Computed properties of GePb6C6Sn (R3m)

This crystal was built from GeSi6C6Sn (R3m; itself made from SiC by substitution) by replacing Si by Pb.

We optimised the atoms and lattice with plane-wave r2SCAN in VASP, keeping the symmetry. For comparison we relaxed it with PBEsol (VASP) and the machine-learned potential SevenNet-0.

Computing times, on virtual CPUs of a shared Intel Xeon server
Method | k-points | One run
r2SCAN (VASP) | 10×10×10 | 9.4 min on 16 CPUs
PBEsol (VASP) | 10×10×10 | 4 min on 16 CPUs
LAK (VASP) | 10×10×10 | 35 min on 16 CPUs
SevenNet-0 | n/a | under 1 s on 1 CPU
One run is the wall time to compute the 14-atom cell from scratch, at fixed geometry with those k-points, plus any analysis of its bands, orbitals and charges, which differs between methods.

A machine-learned potential finds that this structure, once disturbed, distorts and gains at least 37 meV per atom. The formation energy's elemental references include diamond-cubic C. The density of states is a broadened average over interpolated bands, and can be 20% or more from the value at the Fermi level itself.

The crystal is trigonal (R3m). Its primitive cell in extended XYZ format, in Å:
14
Lattice="3.6681 0 0 -1.834 -3.1766 0 0 2.1178 -24.3278" pbc="T T T"
C 0 0 -0.155
C 1.834 -1.059 -3.245
C 0 -2.118 -6.333
C 0 0 -9.456
C 1.834 1.059 -18.509
C 0 0 -21.366
Pb 0 0 -2.438
Pb 1.834 -1.059 -5.539
Pb 0 -2.118 -8.651
Pb 0 0 -11.8
Pb 1.834 -1.059 -17.599
Pb 0 0 -23.668
Ge 1.834 -1.059 -14.791
Sn 1.834 1.059 -20.663

At 0 K, SevenNet-0 finds it unstable, with imaginary vibration in a supercell of 56 atoms (down to 70i cm⁻¹). In r2SCAN it is unstable against its elements.

Property | Method and value
Formation energy (eV/atom) | r2SCAN gives 1.192, PBEsol gives 1.257, SevenNet-0 gives 1.278
Volume per atom (Å³) | r2SCAN gives 20.25, PBEsol gives 19.63, SevenNet-0 gives 20.19
Bulk modulus (GPa) | SevenNet-0 gives 84
Density of states within 0.4 eV of E_F (states/eV per atom) | r2SCAN gives 0.25, PBEsol gives 0.27

It has no band gap in r2SCAN, and the states at the Fermi level are mainly C p and Pb p.